Relaxed structures: BaTe

In BaTe, a fraction x of the Ba atoms was replaced by Mg. Every composition used one cell of 8 atoms with 4 of these sites, and the atoms and the lattice relaxed.

Ba3MgTe4 (Pm-3m), unstable to distortion according to a learned potential, relaxed in r2SCAN (VASP):
{"group": "Pm-3m", "cell": {"a": 6.879}, "sites": [["Ba", "3c", 0, 0.5, 0.5], ["Mg", "1a", 0, 0, 0], ["Te", "1b", 0.5, 0.5, 0.5], ["Te", "3d", 0, 0, 0.5]]}

Ba3MgTe4 (Pm-3m), unstable to distortion according to a learned potential, relaxed in PBEsol (VASP):
{"group": "Pm-3m", "cell": {"a": 6.776}, "sites": [["Ba", "3c", 0, 0.5, 0.5], ["Mg", "1a", 0, 0, 0], ["Te", "1b", 0.5, 0.5, 0.5], ["Te", "3d", 0, 0, 0.5]]}

Ba3MgTe4 (Pm-3m), unstable to distortion according to a learned potential, relaxed in LDA (SIESTA):
{"group": "Pm-3m", "cell": {"a": 6.702}, "sites": [["Ba", "3c", 0, 0.5, 0.5], ["Mg", "1a", 0, 0, 0], ["Te", "1b", 0.5, 0.5, 0.5], ["Te", "3d", 0, 0, 0.5]]}

BaMg3Te4 (Pm-3m), unstable to distortion according to a learned potential, relaxed in r2SCAN (VASP):
{"group": "Pm-3m", "cell": {"a": 6.351}, "sites": [["Ba", "1b", 0.5, 0.5, 0.5], ["Mg", "3d", 0, 0, 0.5], ["Te", "1a", 0, 0, 0], ["Te", "3c", 0, 0.5, 0.5]]}

BaMg3Te4 (Pm-3m), unstable to distortion according to a learned potential, relaxed in PBEsol (VASP):
{"group": "Pm-3m", "cell": {"a": 6.287}, "sites": [["Ba", "1b", 0.5, 0.5, 0.5], ["Mg", "3d", 0, 0, 0.5], ["Te", "1a", 0, 0, 0], ["Te", "3c", 0, 0.5, 0.5]]}

MgTe (Fm-3m), relaxed in LDA (SIESTA):
{"group": "Fm-3m", "cell": {"a": 5.883}, "sites": [["Mg", "4a", 0, 0, 0], ["Te", "4b", 0, 0, 0.5]]}
